Relaxed structures: Zr4NiGe

In Zr4NiGe, one Ge atom in 4 was replaced by As, Sn or Sb. All runs used one cell of 24 atoms, in which the atoms and the lattice relaxed.

As substituting for Ge in Zr4NiGe (I422), 1 in 4, relaxed in r2SCAN:
{"group": "I422", "cell": {"a": 9.211, "c": 10.877}, "sites": [["As", "2a", 0, 0, 0], ["Ge", "2b", 0, 0, 0.5], ["Ge", "4d", 0, 0.5, 0.25], ["Ni", "4c", 0, 0.5, 0], ["Ni", "4e", 0, 0, 0.2523], ["Zr", "16k", 0.0899, 0.2497, 0.8743], ["Zr", "16k", 0.0912, 0.2501, 0.375]]}

As substituting for Ge in Zr4NiGe (I422), 1 in 4, relaxed in PBEsol:
{"group": "I422", "cell": {"a": 9.139, "c": 10.686}, "sites": [["As", "2a", 0, 0, 0], ["Ge", "2b", 0, 0, 0.5], ["Ge", "4d", 0, 0.5, 0.25], ["Ni", "4c", 0, 0.5, 0], ["Ni", "4e", 0, 0, 0.2517], ["Zr", "16k", 0.0906, 0.2495, 0.8744], ["Zr", "16k", 0.0918, 0.2501, 0.375]]}

Sn substituting for Ge in Zr4NiGe (I422), 1 in 4, relaxed in r2SCAN:
{"group": "I422", "cell": {"a": 9.391, "c": 10.684}, "sites": [["Ge", "2b", 0, 0, 0.5], ["Ge", "4d", 0, 0.5, 0.25], ["Ni", "4c", 0, 0.5, 0], ["Ni", "4e", 0, 0, 0.2532], ["Sn", "2a", 0, 0, 0], ["Zr", "16k", 0.0901, 0.2478, 0.3728], ["Zr", "16k", 0.095, 0.2578, 0.8736]]}

Sn substituting for Ge in Zr4NiGe (I422), 1 in 4, relaxed in PBEsol:
{"group": "I422", "cell": {"a": 9.361, "c": 10.388}, "sites": [["Ge", "2b", 0, 0, 0.5], ["Ge", "4d", 0, 0.5, 0.25], ["Ni", "4c", 0, 0.5, 0], ["Ni", "4e", 0, 0, 0.2537], ["Sn", "2a", 0, 0, 0], ["Zr", "16k", 0.0908, 0.2481, 0.3729], ["Zr", "16k", 0.0955, 0.2576, 0.8736]]}

Sb substituting for Ge in Zr4NiGe (I422), 1 in 4, relaxed in r2SCAN:
{"group": "I422", "cell": {"a": 9.312, "c": 10.862}, "sites": [["Ge", "2b", 0, 0, 0.5], ["Ge", "4d", 0, 0.5, 0.25], ["Ni", "4c", 0, 0.5, 0], ["Ni", "4e", 0, 0, 0.2524], ["Sb", "2a", 0, 0, 0], ["Zr", "16k", 0.0898, 0.248, 0.3732], ["Zr", "16k", 0.0937, 0.2571, 0.8724]]}

Sb substituting for Ge in Zr4NiGe (I422), 1 in 4, relaxed in PBEsol:
{"group": "I422", "cell": {"a": 9.246, "c": 10.655}, "sites": [["Ge", "2b", 0, 0, 0.5], ["Ge", "4d", 0, 0.5, 0.25], ["Ni", "4c", 0, 0.5, 0], ["Ni", "4e", 0, 0, 0.2529], ["Sb", "2a", 0, 0, 0], ["Zr", "16k", 0.0906, 0.2485, 0.3734], ["Zr", "16k", 0.0944, 0.2568, 0.8724]]}
